Relaxed structures: ZrOsAs

Films of ZrOsAs with (10-10) faces were cut to different thicknesses. Each has the bulk's composition, and bare surfaces. The in-plane lattice was held at the bulk's, and all atoms relaxed.

ZrOsAs (P-62m), relaxed in r2SCAN:
{"group": "P-62m", "cell": {"a": 6.573, "c": 3.978}, "sites": [["As", "1a", 0, 0, 0], ["As", "2d", "1/3", "2/3", 0.5], ["Os", "3g", 0, 0.2446, 0.5], ["Zr", "3f", 0, 0.5808, 0]]}

ZrOsAs (P-62m), relaxed in PBEsol:
{"group": "P-62m", "cell": {"a": 6.539, "c": 3.949}, "sites": [["As", "1b", 0, 0, 0.5], ["As", "2c", "1/3", "2/3", 0], ["Os", "3f", 0, 0.2439, 0], ["Zr", "3g", 0, 0.5812, 0.5]]}

The (10-10) surface of ZrOsAs (P-62m), 5.7 Å film, relaxed in r2SCAN:
9
Lattice="6.5734 0 0 0 3.977 0 0 0 17.7464" pbc="T T F"
Zr 1.993 0.181 6.724
As 6.443 1.984 6.791
Os 3.983 1.723 7.482
Zr 6.181 0.154 8.873
Os 1.572 2.259 8.873
As 3.563 3.729 8.873
Os 3.983 1.723 10.264
Zr 1.993 0.181 11.023
As 6.443 1.984 10.956

The (10-10) surface of ZrOsAs (P-62m), 5.7 Å film, relaxed in PBEsol:
9
Lattice="6.5389 0 0 0 3.9487 0 0 0 17.7464" pbc="T T F"
Zr 1.977 0.167 6.73
As 6.416 1.982 6.813
Os 3.966 1.73 7.485
Zr 6.145 0.129 8.873
Os 1.57 2.21 8.873
As 3.53 3.723 8.873
Os 3.966 1.73 10.262
As 6.416 1.982 10.933
Zr 1.977 0.167 11.016

The (10-10) surface of ZrOsAs (P-62m), 11.3 Å film, relaxed in r2SCAN:
18
Lattice="6.5734 0 0 0 3.977 0 0 0 23.4117" pbc="T T F"
Zr 2.037 0.15 6.713
As 6.451 1.983 6.753
Os 4.003 1.798 7.47
Zr 6.163 0.086 8.798
Os 1.603 2.177 8.805
As 3.49 3.824 8.917
Os 4.013 1.821 10.282
As 6.499 2.042 10.739
Zr 1.894 0.04 11.195
Zr 5.181 0.04 12.217
As 3.212 2.042 12.673
Os 0.727 1.821 13.13
As 0.203 3.824 14.494
Zr 2.876 0.086 14.614
Os 4.889 2.177 14.607
Os 0.716 1.798 15.941
Zr 5.324 0.15 16.698
As 3.164 1.983 16.659

The (10-10) surface of ZrOsAs (P-62m), 11.3 Å film, relaxed in PBEsol:
18
Lattice="6.5389 0 0 0 3.9487 0 0 0 23.4117" pbc="T T F"
Zr 2.039 0.1 6.73
As 6.429 1.965 6.803
Os 3.97 1.847 7.48
Zr 6.113 0.052 8.823
Os 1.607 2.11 8.833
As 3.441 3.856 8.949
Os 4.012 1.87 10.288
As 6.477 2.002 10.747
Zr 1.876 0.019 11.215
Zr 5.145 0.019 12.197
As 3.208 2.002 12.665
Os 0.742 1.87 13.124
As 0.172 3.856 14.463
Zr 2.843 0.052 14.588
Os 4.877 2.11 14.579
Os 0.7 1.847 15.932
As 3.159 1.965 16.609
Zr 5.308 0.1 16.681

The (10-10) surface of ZrOsAs (P-62m), 17.0 Å film, relaxed in r2SCAN:
27
Lattice="6.5734 0 0 0 3.977 0 0 0 29.0769" pbc="T T F"
Zr 2.06 0.146 6.699
As 6.458 1.961 6.757
Os 3.998 1.808 7.456
Zr 6.163 0.064 8.793
Os 1.613 2.185 8.803
As 3.488 3.841 8.922
Os 4.039 1.84 10.272
As 6.523 2.019 10.737
Zr 1.893 0.033 11.21
Zr 5.177 0.008 12.178
As 3.254 2.022 12.649
Os 0.776 2.027 13.14
Zr 2.754 0.032 14.538
Os 4.941 1.851 14.538
As 0.022 3.97 14.538
Os 0.776 2.027 15.936
As 3.254 2.022 16.428
Zr 5.177 0.008 16.899
Zr 1.893 0.033 17.867
As 6.523 2.019 18.34
Os 4.039 1.84 18.805
As 3.488 3.841 20.155
Zr 6.163 0.064 20.284
Os 1.613 2.185 20.274
Os 3.998 1.808 21.621
As 6.458 1.961 22.32
Zr 2.06 0.146 22.378

The (10-10) surface of ZrOsAs (P-62m), 17.0 Å film, relaxed in PBEsol:
27
Lattice="6.5389 0 0 0 3.9487 0 0 0 29.0769" pbc="T T F"
Zr 2.059 0.091 6.734
As 6.44 1.953 6.808
Os 3.979 1.848 7.482
Zr 6.111 0.039 8.826
Os 1.617 2.111 8.835
As 3.432 3.867 8.972
Os 4.034 1.88 10.286
As 6.498 1.993 10.753
Zr 1.875 0.019 11.245
Zr 5.153 0.006 12.187
As 3.241 1.993 12.657
Os 0.77 1.991 13.151
Zr 2.735 0.017 14.538
Os 4.923 1.918 14.538
As 0.01 3.945 14.538
Os 0.77 1.991 15.926
As 3.241 1.993 16.42
Zr 5.153 0.006 16.89
Zr 1.875 0.019 17.832
As 6.498 1.993 18.324
Os 4.034 1.88 18.791
As 3.432 3.867 20.105
Os 1.617 2.111 20.242
Zr 6.111 0.039 20.251
Os 3.979 1.848 21.595
Zr 2.059 0.091 22.343
As 6.44 1.953 22.269

The (10-10) surface of ZrOsAs (P-62m), 22.7 Å film, relaxed in r2SCAN:
36
Lattice="6.5734 0 0 0 3.977 0 0 0 34.7422" pbc="T T F"
Zr 2.061 0.137 6.689
As 6.46 1.954 6.742
Os 4.003 1.799 7.443
Zr 6.166 0.059 8.782
Os 1.615 2.183 8.788
As 3.489 3.837 8.912
Os 4.042 1.836 10.257
As 6.526 2.015 10.724
Zr 1.895 0.028 11.204
Zr 5.18 0.005 12.167
As 3.258 2.015 12.638
Os 0.779 2.011 13.127
As 0.019 0.007 14.533
Zr 2.759 0.02 14.532
Os 4.948 1.875 14.524
Os 0.789 2.073 15.921
As 3.271 1.999 16.424
Zr 5.186 0.009 16.901
Zr 1.9 0.009 17.842
As 6.558 1.999 18.318
Os 4.076 2.073 18.821
As 3.306 0.007 20.209
Zr 6.046 0.02 20.211
Os 1.661 1.875 20.219
Os 4.066 2.011 21.615
As 6.545 2.015 22.105
Zr 1.893 0.005 22.575
Zr 5.182 0.028 23.539
As 3.239 2.015 24.018
Os 0.755 1.836 24.486
As 0.203 3.837 25.83
Zr 2.879 0.059 25.96
Os 4.902 2.183 25.955
Os 0.717 1.799 27.299
As 3.173 1.954 28
Zr 5.347 0.137 28.053

The (10-10) surface of ZrOsAs (P-62m), 22.7 Å film, relaxed in PBEsol:
36
Lattice="6.5389 0 0 0 3.9487 0 0 0 34.7422" pbc="T T F"
Zr 2.063 0.086 6.736
As 6.446 1.948 6.806
Os 3.989 1.85 7.481
Zr 6.113 0.034 8.825
Os 1.623 2.111 8.831
As 3.433 3.872 8.976
Os 4.04 1.885 10.283
As 6.504 1.99 10.751
Zr 1.876 0.016 11.253
Zr 5.161 0.006 12.194
As 3.247 1.989 12.655
Os 0.775 1.984 13.149
Zr 2.729 0.012 14.539
Os 4.929 1.947 14.532
As 6.535 3.943 14.564
Os 0.784 1.974 15.919
As 3.257 1.985 16.427
Zr 5.153 0.007 16.917
Zr 1.884 0.007 17.826
As 6.527 1.985 18.316
Os 4.053 1.974 18.823
Zr 5.999 0.012 20.203
Os 1.659 1.947 20.21
As 3.265 3.943 20.179
Os 4.045 1.984 21.593
As 6.516 1.989 22.087
Zr 1.892 0.006 22.549
Zr 5.146 0.016 23.489
As 3.235 1.99 23.991
Os 0.771 1.885 24.459
As 0.164 3.872 25.767
Zr 2.844 0.034 25.917
Os 4.893 2.111 25.912
Os 0.719 1.85 27.262
As 3.177 1.948 27.937
Zr 5.333 0.086 28.006
